Relaxed structures: MnNi2TiO6

In MnNi2TiO6, every Ni atom was replaced by Al, Cr or Co. Each began in the structure of MnNi2TiO6, and the atoms and the lattice relaxed within its symmetry.

MnAl2TiO6 (R3), held on the lattice of MnNi2TiO6, spin-polarized, relaxed in PBEsol (VASP):
{"group": "R3", "cell": {"a": 4.905, "c": 13.51}, "sites": [["Al", "3a", 0, 0, 0.3464], ["Al", "3a", 0, 0, 0.6536], ["Mn", "3a", 0, 0, 0.8706], ["O", "9b", 0.0022, 0.32, 0.7428], ["O", "9b", 0.019, 0.6247, 0.9188], ["Ti", "3a", 0, 0, 0.1447]]}
